Relaxed structures: Sr2MgWO6

The Mg and W atoms of Sr2MgWO6 were arranged in different patterns on the sites that they share. All patterns used one cell of 20 atoms with 4 of these sites, and the atoms and the lattice relaxed.

Sr2MgWO6 (I4/m), relaxed in PBE (CP2K):
{"group": "I4/m", "cell": {"a": 5.644, "c": 8.058}, "sites": [["Mg", "2a", 0, 0, 0], ["O", "4e", 0, 0, 0.2607], ["O", "8h", 0.2044, 0.2732, 0.5], ["Sr", "4d", 0, 0.5, 0.25], ["W", "2b", 0, 0, 0.5]]}

Sr2MgWO6 (P4/mcc), unstable to distortion according to a learned potential, relaxed in r2SCAN (VASP) (doubtful):
{"group": "P4/mcc", "cell": {"a": 5.598, "c": 8.025}, "sites": [["Mg", "2b", 0, 0, 0], ["O", "2a", 0, 0, 0.25], ["O", "2c", 0.5, 0.5, 0.25], ["O", "8m", 0.2266, 0.3029, 0.5], ["Sr", "4f", 0, 0.5, 0.25], ["W", "2d", 0.5, 0.5, 0]]}

Sr2MgWO6 (P4/mbm), relaxed in r2SCAN (VASP):
{"group": "P4/mbm", "cell": {"a": 5.546, "c": 8.247}, "sites": [["Mg", "2a", 0, 0, 0], ["O", "4e", 0, 0, 0.2737], ["O", "4g", 0.249, 0.749, 0], ["O", "4h", 0.2195, 0.2805, 0.5], ["Sr", "4f", 0, 0.5, 0.2008], ["W", "2b", 0, 0, 0.5]]}
